Monoclinic Fe7Co4Ni3 from first principles

The starting structure is that of CoFe (Pm-3m), with 3/7 of the Co replaced by Ni in one ordered arrangement.

Method
PBEsol: plane-wave DFT, gave the structure

Computing times, on virtual CPUs of a shared Intel Xeon (Granite Rapids) server
Method | k-points | One run
PBEsol | 6×9×4 | 2.8 min on 12 CPUs
One run is the wall time to compute the 14-atom cell from scratch, at fixed geometry with those k-points, plus any analysis of its bands, orbitals and charges, which differs between methods.

The density of states is a broadened average over interpolated bands, and can be 20% or more from the value at the Fermi level itself. The spins were started parallel, and another order may lie lower.

Structure
Monoclinic, Pm (No. 6), with a = 5.596 Å, b = 3.444 Å, c = 7.927 Å, β = 98.1°
Fe 1a (0.000, 0, 0.000), 1a (0.856, 0, 0.286), 1a (0.714, 0, 0.572), 1a (0.572, 0, 0.857), 1a (0.429, 0, 0.142), 1a (0.286, 0, 0.429), 1a (0.144, 0, 0.715)
Co 1b (0.711, 1/2, 0.069), 1b (0.573, 1/2, 0.357), 1b (0.429, 1/2, 0.644), 1b (0.143, 1/2, 0.216)
Ni 1b (0.284, 1/2, 0.929), 1b (0.000, 1/2, 0.501), 1b (0.860, 1/2, 0.785)

Properties
Property | PBEsol
Formation energy (eV/atom) | 0.017
Spin moment per atom (μB) | 1.82
Volume per atom (Å³) | 10.80
Density of states within 0.4 eV of E_F (states/eV per atom) | 1.13

It has no band gap in PBEsol, and the states at the Fermi level are mainly Fe d and Co d. The machine-learned potential PET-OMat-S has no result, as it relaxes the parent to another structure.